Relaxed structures: Cu2CdSiS4

The amount of Zr in Cu2CdSiS4 was varied, by putting it in place of one Cu atom in cells of 32 and 16 atoms. In each cell the atoms and the lattice relaxed.

Zr substituting for Cu in Cu2CdSiS4 (Pmn21), 12.5% Zr, spin-polarized, relaxed in r2SCAN:
32
Lattice="0.1508 6.4382 -6.147 0.0075 -6.5549 -6.2681 -7.7067 -0.1431 -6.1126" pbc="T T T"
Cu -5.646 1.148 -15.474
Cd -7.446 -2.338 -15.16
S -4.717 -0.838 -14.708
S -7.564 1.325 -14.232
Zr -6.256 -0.974 -12.863
Cu -1.915 -1.355 -12.386
Cd -3.652 2.108 -12.403
S -5.987 -5.674 -11.567
S -3.999 -1.946 -11.453
S -1.611 0.823 -11.548
S -5.858 1.088 -11.325
Si -3.887 -2.101 -9.267
Cu -1.866 1.03 -9.265
Cd -7.488 -2.737 -9.2
Si -3.43 4.256 -9.247
Cu -5.697 1.018 -9.043
S -3.808 -4.21 -8.795
S -3.732 2.221 -8.615
S -2.203 -1.121 -8.513
S -1.67 5.151 -8.451
S -5.626 -1.223 -8.377
Si -0.055 -4.652 -6.279
Cu -1.841 -1.194 -6.229
Cd -3.87 2.213 -6.057
Cu -5.866 -1.344 -6.04
Si 0.053 2.086 -6.02
S -0.059 -2.563 -5.628
S 0.024 4.134 -5.478
S -1.671 0.966 -5.345
S -3.778 -2.011 -5.232
Cu -1.92 0.957 -3.07
S -0.041 1.755 -2.098

Zr substituting for Cu in Cu2CdSiS4 (Pmn21), 12.5% Zr, spin-polarized, relaxed in PBEsol:
32
Lattice="0.1492 6.3203 -6.0644 0.0496 -6.5064 -6.2577 -7.6126 -0.151 -6.0412" pbc="T T T"
Cu -5.576 1.057 -15.299
Cd -7.34 -2.346 -15.025
S -4.668 -0.97 -14.656
S -7.453 1.16 -14.051
Zr -6.132 -0.932 -12.779
Cu -1.861 -1.392 -12.285
Cd -3.603 2.02 -12.296
S -5.854 -5.644 -11.475
S -3.939 -1.93 -11.411
S -1.57 0.757 -11.445
S -5.767 1.03 -11.184
Si -3.831 -2.124 -9.208
Cu -1.798 0.975 -9.191
Si -3.35 4.112 -9.163
Cd -7.396 -2.778 -9.139
Cu -5.617 0.945 -8.931
S -3.726 -4.247 -8.752
S -3.66 2.084 -8.518
S -2.132 -1.157 -8.449
S -5.565 -1.257 -8.283
S -1.627 5.046 -8.32
Si -0.01 -4.598 -6.262
Cu -1.77 -1.191 -6.185
Cu -5.768 -1.32 -5.979
Cd -3.816 2.19 -5.983
Si 0.052 2.062 -5.933
S 0.017 -2.5 -5.615
S 0.036 4.119 -5.371
S -1.671 0.924 -5.273
S -3.693 -1.995 -5.233
Cu -1.908 0.924 -3.018
S -0.027 1.75 -2.104

Zr substituting for Cu in Cu2CdSiS4 (Pmn21), 25% Zr, spin-polarized, relaxed in r2SCAN:
16
Lattice="-0.4709 0.0797 6.2399 0.0104 -6.1108 -0.0779 8.4865 -0.0215 -0.58" pbc="T T T"
Si 8.202 -4.158 -0.401
Cd 3.766 -4.156 -0.135
S 8.248 -2.036 0.023
S 6.39 -5 0.203
S 4.06 -1.544 0.417
S 1.262 -5.01 1.314
Cu 6.432 -5.08 2.508
S 4.34 -4.093 2.61
Si 4.195 -1.992 2.551
Cd 8.241 -2.085 2.654
S 5.911 -1.084 3.414
S 2.374 -1.276 3.468
Cu 2.882 -5.183 3.886
S -0.248 -4.529 4.376
Cu 5.709 -0.945 5.706
Zr 1.364 -0.345 5.725

Zr substituting for Cu in Cu2CdSiS4 (Pmn21), 25% Zr, spin-polarized, relaxed in PBEsol (doubtful):
16
Lattice="-0.4823 0.0774 6.1495 -0.0262 -6.0056 -0.0786 8.4446 0.0297 -0.5909" pbc="T T T"
Si 8.154 -4.054 -0.412
Cd 3.676 -4.054 -0.167
S 8.233 -1.918 -0.012
S 6.308 -4.844 0.19
S 4.05 -1.444 0.375
S 1.234 -4.973 1.359
Cu 6.358 -4.976 2.46
S 4.276 -4.029 2.542
Si 4.181 -1.919 2.507
Cd -0.23 -2.009 3.197
S 2.345 -1.225 3.44
S 5.903 -1.048 3.383
Cu 2.702 -5.017 3.733
S -0.259 -4.515 4.293
Cu 5.675 -0.883 5.643
Zr 1.328 -0.352 5.636
